Trigonal B3Al2N3P2 from first principles

B3Al2N3P2 was modelled from Ga3Al2N3As2 (R3m; itself made from GaN by substitution) by replacing As by P, then replacing Ga by B.

Method
The geometry is from r2SCAN (our DFT code, 500 eV cutoff) under symmetry constraints. Values from the hybrid HSE06 (our DFT code) and PBEsol (our DFT code) follow a separate relaxation.

Computing times, on virtual CPUs of a shared AMD EPYC server
Method | k-points | One run
r2SCAN (our DFT code) | 13×13×13 | 2.9 min on 1 CPU
PBEsol (our DFT code) | 13×13×13 | 2 min on 1 CPU
r2SCAN+SOC (our DFT code) | 13×13×13 | 3.2 min on 2 CPUs
TASK (VASP) | 13×13×13 | not given
HSE06 (our DFT code) | 12×12×12 | 48 s on 16 CPUs
HISS (our DFT code) | 12×12×12 | 53 s on 16 CPUs
One run is the wall time to compute the 10-atom cell from scratch, at fixed geometry with those k-points, plus any analysis of its bands, orbitals and charges, which differs between methods.

An atom moved by 1.1 Å as the cell relaxed, so its bonds may not be those that it was built with. The cell's proportions changed by 24% as it relaxed. A machine-learned potential finds that this structure, once disturbed, distorts and gains at least 62 meV per atom. The formation energy's elemental references include orthorhombic P. HSE06 tends to make a metal's bands too wide and its moments too large, so a GGA is often nearer to measurement. The density of states is a broadened average over interpolated bands, and can be 20% or more from the value at the Fermi level itself.

Structure
Trigonal, R3m (No. 160, hexagonal axes), with a = 2.841 Å, c = 45.221 Å
N 3a (0, 0, 0.2330), 3a (0, 0, 0.4591), 3a (0, 0, 0.0679)
Al 3a (0, 0, 0.0255), 3a (0, 0, 0.4164)
B 3a (0, 0, 0.5778), 3a (0, 0, 0.1986), 3a (0, 0, 0.8030)
P 3a (0, 0, 0.6219), 3a (0, 0, 0.8468)

Properties
Formation energy (eV/atom): r2SCAN gives −0.436, HSE06 gives −0.386, PBEsol gives −0.443
Volume per atom (Å³): r2SCAN gives 10.54, HSE06 gives 10.11, PBEsol gives 10.15
Density of states at E_F (states/eV per atom): r2SCAN gives 0.13, HSE06 gives 0.09, PBEsol gives 0.11
Highest phonon at Γ (cm⁻¹): r2SCAN gives 975

It has no band gap in r2SCAN. It has none in HSE06 or HISS either.

Stability
At 0 K, r2SCAN finds no imaginary vibration at the zone centre, though the machine-learned potential PET-OMat-S finds it unstable against strain.